Computed properties of Mg4ZrNbFe2Rh8 (I4/mmm)

This crystal was derived from Mg2ZrFeRh4 (P4/mmm) by replacing 50% of the Zr by Hf in an ordered pattern, then replacing Hf by Nb.

Method
We optimised the atoms and lattice with plane-wave PBEsol in GPAW, keeping the symmetry. We then ran r2SCAN (VASP) on the result. For comparison we relaxed it with the machine-learned potential PET-OMat-S.

Computing times, on virtual CPUs of a shared Intel Xeon server
Method | k-points | One run
PBEsol (GPAW) | 6×6×6 | 7.1 min on 8 CPUs
r2SCAN (VASP) | 6×6×6 | not given
PET-OMat-S | n/a | under 1 s on 1 CPU
One run is the wall time to compute the 16-atom cell from scratch, at fixed geometry with those k-points, plus any analysis of its bands, orbitals and charges, which differs between methods.

The density of states is a broadened average over interpolated bands, and can be 20% or more from the value at the Fermi level itself. Bulk Mg4ZrNbFe2Rh8 was computed with parallel spins. At its relaxed geometry under PBEsol, one antiparallel start ends about 90 meV per magnetic atom higher, and no other order was tried. A review of the runs doubts the density of states, as the average over energy may be far from the value at the Fermi level itself, and can even change the other way.

Properties
Property | PBEsol | PET-OMat-S | r2SCAN
Formation energy (eV/atom) | −0.458 | −0.466 | n/a
Spin moment per atom (μB) | 0.54 | n/a | 0.57
Volume per atom (Å³) | 14.60 | 15.09 | n/a
Bulk modulus (GPa) | n/a | 158 | n/a
Density of states within 0.4 eV of E_F (states/eV per atom) | 0.48 | n/a | 0.27

It has no band gap in PBEsol, and the states at the Fermi level are mainly Rh d and Fe d.

Stability
At 0 K, PET-OMat-S finds no imaginary vibration in a supercell of 64 atoms.

Structure
Tetragonal, I4/mmm (No. 139), with a = 6.135 Å, c = 12.409 Å
Mg 4e (0, 0, 0.2520), 4c (0, 1/2, 0)
Fe 4d (0, 1/2, 1/4)
Nb 2a (0, 0, 0)
Zr 2b (0, 0, 1/2)
Rh 16m (0.246, 0.246, 0.1289)